Relaxed structures: InGaN2

In InGaN2, every In atom was replaced by Al, Y or Sb. Each began in the structure of InGaN2, and the atoms and the lattice relaxed within its symmetry.

SbGaN2 (P3m1), unstable to distortion according to a learned potential, relaxed in PBEsol:
{"group": "P3m1", "cell": {"a": 3.234, "c": 6.993}, "sites": [["Ga", "1a", 0, 0, 0.0027], ["N", "1a", 0, 0, 0.3145], ["N", "1b", "1/3", "2/3", 0.9656], ["Sb", "1b", "1/3", "2/3", 0.4672]]}
